Relaxed structures: Hf3Zr2N5

One point defect at a time was put into Hf3Zr2N5: N vacancy (next to 6 Zr); Zr vacancy; Hf-on-Zr antisite. The perfect cell has 30 atoms. Its lattice was held, and the atoms relaxed.

A neutral N vacancy (next to 6 Zr) in Hf3Zr2N5 (R-3m), 30-atom cell, relaxed in PBE:
{"group": "C2/m", "cell": {"a": 5.594, "b": 9.69, "c": 13.313, "beta": 98.05}, "sites": [["Hf", "2d", 0, 0.5, 0.5], ["Hf", "4h", 0, 0.1672, 0.5], ["Hf", "4i", 0.1003, 0, 0.3], ["Hf", "8j", 0.1006, 0.3332, 0.3009], ["N", "4g", 0, 0.3331, 0], ["N", "4i", 0.0994, 0.5, 0.7945], ["N", "4i", 0.1975, 0, 0.5991], ["N", "8j", 0.0973, 0.1663, 0.7946], ["N", "8j", 0.2006, 0.3339, 0.5997], ["Zr", "4i", 0.1905, 0.5, 0.1016], ["Zr", "8j", 0.2064, 0.172, 0.1016]]}

A neutral Zr vacancy in Hf3Zr2N5 (R-3m), 30-atom cell, relaxed in PBE:
29
Lattice="4.8449 -2.7972 0 4.8449 2.7972 0 -1.615 0.9324 13.1821" pbc="T T T"
Zr 3.231 -1.864 1.29
Zr 1.615 0.931 1.29
N 4.845 -1.003 2.731
N 1.676 -0.897 2.731
N 3.168 1.901 2.731
Hf 3.275 0.031 3.921
Hf 6.41 0.029 3.918
Hf 4.841 2.742 3.921
N 3.229 -1.864 5.256
N 1.614 0.932 5.256
N 4.846 0.932 5.278
Hf 4.847 -0.921 6.59
Hf 3.238 1.86 6.577
Hf 6.451 1.857 6.59
N 0.003 0.002 7.906
N 3.23 -0.003 7.906
N 6.457 0.002 7.906
Hf 1.624 0.94 9.225
Hf 4.837 0.937 9.241
Hf 8.073 0.92 9.225
N 1.616 -0.933 10.512
N 4.846 -0.933 10.512
N 3.229 1.865 10.472
Zr 6.527 -0.039 11.91
Zr 3.232 0.074 11.906
Zr 4.782 2.758 11.906
N 3.23 -1.796 13.161
N 1.555 0.898 13.161
N 4.905 0.898 13.16
